Relaxed structures: Pb3Ge2Si

Films of Pb3Ge2Si with (11-20) faces were cut to different thicknesses. Each has the bulk's composition, and bare surfaces. Indices refer to the conventional cell of the ordered crystal (P3m1). On the cubic axes of the simpler crystal in which Si and Ge aren't told apart, (11-20) is of the type {110}. The in-plane lattice was held at the bulk's, and all atoms relaxed.

The (11-20) surface of Pb3Ge2Si (P3m1), 4.5 Å film, relaxed in PBE (Quantum ESPRESSO):
12
Lattice="11.081 0 0 0 7.8212 0 0 0 15.2534" pbc="T T F"
Ge 3.821 1.492 6.119
Ge 7.532 6.714 6.134
Si 0.159 4.131 6.273
Pb 6.322 1.119 7.282
Pb 2.608 3.686 7.328
Pb 10.031 6.322 7.317
Pb 10.031 2.411 7.937
Pb 2.608 7.596 7.926
Pb 6.322 5.029 7.972
Si 0.159 0.221 8.98
Ge 7.532 2.803 9.119
Ge 3.821 5.403 9.134

The (11-20) surface of Pb3Ge2Si (P3m1), 6.8 Å film, relaxed in PBE (Quantum ESPRESSO):
18
Lattice="11.081 0 0 0 7.8212 0 0 0 17.5069" pbc="T T F"
Ge 7.291 6.412 6.042
Ge 3.517 0.977 6.056
Pb 6.216 1.06 6.826
Pb 2.936 3.569 6.927
Pb 9.963 6.476 6.897
Si 0.371 4.277 7.588
Si 0.124 0.181 8.753
Pb 2.951 0.375 8.753
Pb 9.76 2.382 8.753
Ge 7.051 2.878 8.753
Ge 4.032 5.388 8.753
Pb 6.915 5.824 8.753
Si 0.371 4.277 9.919
Pb 2.936 3.569 10.58
Pb 9.963 6.476 10.61
Pb 6.216 1.06 10.681
Ge 3.517 0.977 11.45
Ge 7.291 6.412 11.465

The (11-20) surface of Pb3Ge2Si (P3m1), 9.0 Å film, relaxed in PBE (Quantum ESPRESSO):
24
Lattice="11.081 0 0 0 7.8212 0 0 0 19.7603" pbc="T T F"
Ge 3.633 1.238 6.092
Ge 7.403 6.464 6.092
Si 11.036 3.892 6.253
Pb 6.29 1.055 6.956
Pb 2.559 3.652 6.991
Pb 10.027 6.298 7.046
Pb 2.853 0.173 8.63
Pb 6.583 5.393 8.612
Pb 10.289 2.735 8.672
Si 0.107 0.132 8.824
Ge 7.472 2.73 8.797
Ge 3.774 5.344 8.792
Si 0.107 4.043 10.936
Ge 3.774 1.434 10.968
Ge 7.472 6.641 10.963
Pb 6.583 1.482 11.149
Pb 2.853 4.083 11.13
Pb 10.289 6.646 11.088
Pb 10.027 2.388 12.715
Pb 6.29 4.966 12.805
Pb 2.559 7.563 12.769
Si 11.036 7.803 13.508
Ge 7.403 2.553 13.669
Ge 3.633 5.148 13.668
